Relaxed structures: In2Ga3Sb5

In In2Ga3Sb5, one Ga atom in 9 (site 2 of 2) was replaced by Ge, Cd or Hg. All runs used one cell of 30 atoms, in which the atoms and the lattice relaxed.

In2Ga3Sb5 (F222), relaxed in r2SCAN:
{"group": "F222", "cell": {"a": 6.291, "b": 6.292, "c": 31.645}, "sites": [["Ga", "4b", 0, 0, 0.5], ["Ga", "8g", 0, 0, 0.0948], ["In", "8g", 0, 0, 0.3039], ["Sb", "4c", 0.25, 0.25, 0.25], ["Sb", "8h", 0.25, 0.25, 0.0474], ["Sb", "8h", 0.25, 0.25, 0.6419]]}

In2Ga3Sb5 (F222), relaxed in PBEsol:
{"group": "F222", "cell": {"a": 6.265, "b": 6.266, "c": 31.498}, "sites": [["Ga", "4b", 0, 0, 0.5], ["Ga", "8g", 0, 0, 0.0948], ["In", "8g", 0, 0, 0.3038], ["Sb", "4c", 0.25, 0.25, 0.25], ["Sb", "8h", 0.25, 0.25, 0.0474], ["Sb", "8h", 0.25, 0.25, 0.642]]}

In2Ga3Sb5 (F222), relaxed in r2SCAN+D3(BJ):
{"group": "F222", "cell": {"a": 6.257, "b": 6.258, "c": 31.482}, "sites": [["Ga", "4b", 0, 0, 0.5], ["Ga", "8g", 0, 0, 0.0947], ["In", "8g", 0, 0, 0.3039], ["Sb", "4c", 0.25, 0.25, 0.25], ["Sb", "8h", 0.25, 0.25, 0.0473], ["Sb", "8h", 0.25, 0.25, 0.6418]]}

In2Ga3Sb5 (F222), relaxed in HSE06:
{"group": "F222", "cell": {"a": 6.293, "b": 6.295, "c": 31.634}, "sites": [["Ga", "4b", 0, 0, 0.5], ["Ga", "8g", 0, 0, 0.095], ["In", "8g", 0, 0, 0.3037], ["Sb", "4c", 0.25, 0.25, 0.25], ["Sb", "8h", 0.25, 0.25, 0.0475], ["Sb", "8h", 0.25, 0.25, 0.6422]]}

Ge substituting for Ga (site 2 of 2) in In2Ga3Sb5 (F222), 1 in 9, relaxed in r2SCAN:
{"group": "F222", "cell": {"a": 6.321, "b": 18.963, "c": 31.645}, "sites": [["Ga", "8h", 0.25, 0.25, 0.1548], ["Ga", "8i", 0.25, 0.0821, 0.25], ["Ga", "16k", 0.2485, 0.0829, 0.6549], ["Ge", "4d", 0.25, 0.25, 0.75], ["In", "8h", 0.25, 0.25, 0.5537], ["In", "16k", 0.2499, 0.0834, 0.0538], ["Sb", "4b", 0, 0, 0.5], ["Sb", "8f", 0, 0.1667, 0], ["Sb", "8g", 0, 0, 0.1079], ["Sb", "8g", 0, 0, 0.2975], ["Sb", "16k", 0.0005, 0.1667, 0.6079], ["Sb", "16k", 0.0044, 0.165, 0.202]]}

Ge substituting for Ga (site 2 of 2) in In2Ga3Sb5 (F222), 1 in 9, relaxed in PBEsol:
{"group": "F222", "cell": {"a": 6.295, "b": 18.882, "c": 31.477}, "sites": [["Ga", "8h", 0.25, 0.25, 0.6548], ["Ga", "8i", 0.25, 0.0822, 0.75], ["Ga", "16k", 0.2479, 0.083, 0.1548], ["Ge", "4c", 0.25, 0.25, 0.25], ["In", "8h", 0.25, 0.25, 0.0537], ["In", "16k", 0.2497, 0.0832, 0.5538], ["Sb", "4a", 0, 0, 0], ["Sb", "8f", 0, 0.1666, 0.5], ["Sb", "8g", 0, 0, 0.2025], ["Sb", "8g", 0, 0, 0.3919], ["Sb", "16k", 0, 0.1667, 0.8922], ["Sb", "16k", 0.0034, 0.1652, 0.702]]}

Ge substituting for Ga (site 2 of 2) in In2Ga3Sb5 (F222), 1 in 9, relaxed in HSE06:
{"group": "F222", "cell": {"a": 6.323, "b": 18.964, "c": 31.644}, "sites": [["Ga", "8h", 0.25, 0.25, 0.1546], ["Ga", "8i", 0.25, 0.0822, 0.25], ["Ga", "16k", 0.2485, 0.0829, 0.6547], ["Ge", "4d", 0.25, 0.25, 0.75], ["In", "8h", 0.25, 0.25, 0.5535], ["In", "16k", 0.2498, 0.0833, 0.0536], ["Sb", "4b", 0, 0, 0.5], ["Sb", "8f", 0, 0.1667, 0], ["Sb", "8g", 0, 0, 0.1076], ["Sb", "8g", 0, 0, 0.2976], ["Sb", "16k", 0.0004, 0.1667, 0.6076], ["Sb", "16k", 0.0039, 0.1651, 0.202]]}

Cd substituting for Ga (site 2 of 2) in In2Ga3Sb5 (F222), 1 in 9, relaxed in r2SCAN:
{"group": "F222", "cell": {"a": 6.318, "b": 18.956, "c": 31.689}, "sites": [["Cd", "4c", 0.25, 0.25, 0.25], ["Ga", "8h", 0.25, 0.25, 0.6547], ["Ga", "8i", 0.25, 0.0821, 0.75], ["Ga", "16k", 0.2458, 0.0825, 0.3448], ["In", "8h", 0.25, 0.25, 0.0538], ["In", "16k", 0.2486, 0.0842, 0.9462], ["Sb", "4a", 0, 0, 0], ["Sb", "8f", 0, 0.1671, 0.5], ["Sb", "8g", 0, 0, 0.2027], ["Sb", "8g", 0, 0, 0.393], ["Sb", "16k", 0.0036, 0.1666, 0.1082], ["Sb", "16k", 0.0103, 0.1637, 0.7013]]}

Cd substituting for Ga (site 2 of 2) in In2Ga3Sb5 (F222), 1 in 9, relaxed in PBEsol:
{"group": "F222", "cell": {"a": 6.285, "b": 18.861, "c": 31.539}, "sites": [["Cd", "4c", 0.25, 0.25, 0.25], ["Ga", "8h", 0.25, 0.25, 0.6547], ["Ga", "8i", 0.25, 0.0822, 0.75], ["Ga", "16k", 0.2458, 0.0825, 0.3448], ["In", "8h", 0.25, 0.25, 0.0538], ["In", "16k", 0.2485, 0.0842, 0.9462], ["Sb", "4a", 0, 0, 0], ["Sb", "8f", 0, 0.1672, 0.5], ["Sb", "8g", 0, 0, 0.2027], ["Sb", "8g", 0, 0, 0.3931], ["Sb", "16k", 0.0036, 0.1666, 0.1082], ["Sb", "16k", 0.0094, 0.1641, 0.7015]]}

Cd substituting for Ga (site 2 of 2) in In2Ga3Sb5 (F222), 1 in 9, relaxed in HSE06:
{"group": "F222", "cell": {"a": 6.322, "b": 18.963, "c": 31.673}, "sites": [["Cd", "4d", 0.25, 0.25, 0.75], ["Ga", "8h", 0.25, 0.25, 0.1545], ["Ga", "8i", 0.25, 0.0821, 0.25], ["Ga", "16k", 0.246, 0.0825, 0.8451], ["In", "8h", 0.25, 0.25, 0.5537], ["In", "16k", 0.2487, 0.0841, 0.4463], ["Sb", "4b", 0, 0, 0.5], ["Sb", "8f", 0, 0.1671, 0], ["Sb", "8g", 0, 0, 0.1067], ["Sb", "8g", 0, 0, 0.2974], ["Sb", "16k", 0.0035, 0.1666, 0.6078], ["Sb", "16k", 0.0103, 0.1637, 0.2012]]}

Hg substituting for Ga (site 2 of 2) in In2Ga3Sb5 (F222), 1 in 9, relaxed in r2SCAN:
{"group": "F222", "cell": {"a": 6.327, "b": 18.959, "c": 31.623}, "sites": [["Ga", "8h", 0.25, 0.25, 0.1548], ["Ga", "8i", 0.25, 0.082, 0.25], ["Ga", "16k", 0.2468, 0.0826, 0.8448], ["Hg", "4d", 0.25, 0.25, 0.75], ["In", "8h", 0.25, 0.25, 0.5538], ["In", "16k", 0.2487, 0.0841, 0.4462], ["Sb", "4b", 0, 0, 0.5], ["Sb", "8f", 0, 0.1671, 0], ["Sb", "8g", 0, 0, 0.1072], ["Sb", "8g", 0, 0, 0.2973], ["Sb", "16k", 0.0033, 0.1667, 0.6082], ["Sb", "16k", 0.0099, 0.1638, 0.2015]]}

Hg substituting for Ga (site 2 of 2) in In2Ga3Sb5 (F222), 1 in 9, relaxed in PBEsol:
{"group": "F222", "cell": {"a": 6.294, "b": 18.869, "c": 31.503}, "sites": [["Ga", "8h", 0.25, 0.25, 0.1547], ["Ga", "8i", 0.25, 0.0821, 0.25], ["Ga", "16k", 0.2466, 0.0826, 0.8448], ["Hg", "4d", 0.25, 0.25, 0.75], ["In", "8h", 0.25, 0.25, 0.5538], ["In", "16k", 0.2487, 0.0841, 0.4462], ["Sb", "4b", 0, 0, 0.5], ["Sb", "8f", 0, 0.1671, 0], ["Sb", "8g", 0, 0, 0.1071], ["Sb", "8g", 0, 0, 0.2973], ["Sb", "16k", 0.0033, 0.1666, 0.6082], ["Sb", "16k", 0.0091, 0.1641, 0.2016]]}

Hg substituting for Ga (site 2 of 2) in In2Ga3Sb5 (F222), 1 in 9, relaxed in r2SCAN+D3(BJ):
{"group": "F222", "cell": {"a": 6.292, "b": 18.853, "c": 31.455}, "sites": [["Ga", "8h", 0.25, 0.25, 0.6549], ["Ga", "8i", 0.25, 0.0819, 0.75], ["Ga", "16k", 0.2468, 0.0826, 0.3447], ["Hg", "4c", 0.25, 0.25, 0.25], ["In", "8h", 0.25, 0.25, 0.0539], ["In", "16k", 0.2487, 0.0841, 0.9461], ["Sb", "4a", 0, 0, 0], ["Sb", "8f", 0, 0.1671, 0.5], ["Sb", "8g", 0, 0, 0.2028], ["Sb", "8g", 0, 0, 0.3928], ["Sb", "16k", 0.0034, 0.1667, 0.1083], ["Sb", "16k", 0.0099, 0.1638, 0.7015]]}

Hg substituting for Ga (site 2 of 2) in In2Ga3Sb5 (F222), 1 in 9, relaxed in HSE06:
{"group": "F222", "cell": {"a": 6.329, "b": 18.961, "c": 31.618}, "sites": [["Ga", "8h", 0.25, 0.25, 0.1546], ["Ga", "8i", 0.25, 0.082, 0.25], ["Ga", "16k", 0.2468, 0.0827, 0.845], ["Hg", "4d", 0.25, 0.25, 0.75], ["In", "8h", 0.25, 0.25, 0.5537], ["In", "16k", 0.2488, 0.084, 0.4463], ["Sb", "4b", 0, 0, 0.5], ["Sb", "8f", 0, 0.167, 0], ["Sb", "8g", 0, 0, 0.1069], ["Sb", "8g", 0, 0, 0.2974], ["Sb", "16k", 0.0031, 0.1667, 0.6078], ["Sb", "16k", 0.0096, 0.1639, 0.2014]]}
